Crystal record: HfCuZn4 (P6/mmm)

This crystal was built from HfPdZn4 (P6/mmm) by replacing Pd by Cu.

The geometry is from r2SCAN (our DFT code, 500 eV cutoff) under symmetry constraints. Values from PBEsol (our DFT code) follow a separate relaxation.

Computing times, on virtual CPUs of a shared AMD EPYC server
Method | k-points | One run
r2SCAN (our DFT code) | 11×11×7 | 42 s on 1 CPU
PBEsol (our DFT code) | 11×11×7 | 23 s on 1 CPU
OFR2 (VASP) | 11×11×7 | not given
MS2 (GPAW) | 11×11×7 | not given
HSE06 (our DFT code) | 9×9×6 | 40 s on 6 CPUs
One run is the wall time to compute the 6-atom cell from scratch, at fixed geometry with those k-points, plus any analysis of its bands, orbitals and charges, which differs between methods.

The plasma energy is the unscreened one, from the bands' slopes on the Fermi surface, which was sampled on a fine grid of its own, and not on the k-mesh. It is not the plasmon's energy, which is shifted by transitions between bands. Among metals that have been measured, Drude fits to optical data mostly come within 10% of such values for simple and noble metals. They are up to about 40% lower for transition metals and their compounds, and lower still for strongly correlated ones. The mean over directions is a root mean square. Spin-orbit coupling can matter with Hf: in tests on metals with 5d elements, it lowered the plasma energy by 5% typically and 17% at most. The product ρλ of resistivity and mean free path follows from the Fermi surface alone, which was sampled on a fine grid of its own, and not on the k-mesh. It assumes one mean free path λ for all electrons, and gives neither ρ nor λ by itself. The smaller it is, the less resistivity a thin film's or wire's surfaces add. As a guide to real films it is rough: among metals that have been measured, fits to resistivity against thickness match it for some, and are larger for most, at times tenfold. The mean over directions is a harmonic one, and can be far from the value in any one direction: here the values in the basal plane and along c differ by a factor of up to 1.8. Spin-orbit coupling can matter with Hf: in tests on W and Pt, it raised ρλ by 10 to 25%.

The crystal is hexagonal (P6/mmm). Its primitive cell in fractional coordinates:
a, b, c = 4.215, 4.215, 5.779 Å; α, β, γ = 90°, 90°, 120°
Zn 0.3333 0.6667 0.2674
Zn 0.6667 0.3333 0.7326
Zn 0.6667 0.3333 0.2674
Zn 0.3333 0.6667 0.7326
Cu 0 0 0.5
Hf 0 0 0

Property | Method and value
Formation energy (eV/atom) | r2SCAN gives −0.144, PBEsol gives −0.138
Volume per atom (Å³) | r2SCAN gives 14.82, PBEsol gives 14.58
Drude plasma energy (mean over directions), in eV | r2SCAN gives 5.84, PBEsol gives 5.74
Resistivity times mean free path, ρλ (mean over directions), in 10⁻¹⁶ Ω m² | r2SCAN gives 11.0, PBEsol gives 10.9

It has no band gap in r2SCAN, and the states at the Fermi level are mainly Hf d and Zn p. It has none in HSE06 either.

At 0 K, PBEsol finds an imaginary vibration in a supercell of 192 atoms, which may only come from too few k-points, though PBEsol in the program VASP finds no imaginary vibration at the zone centre.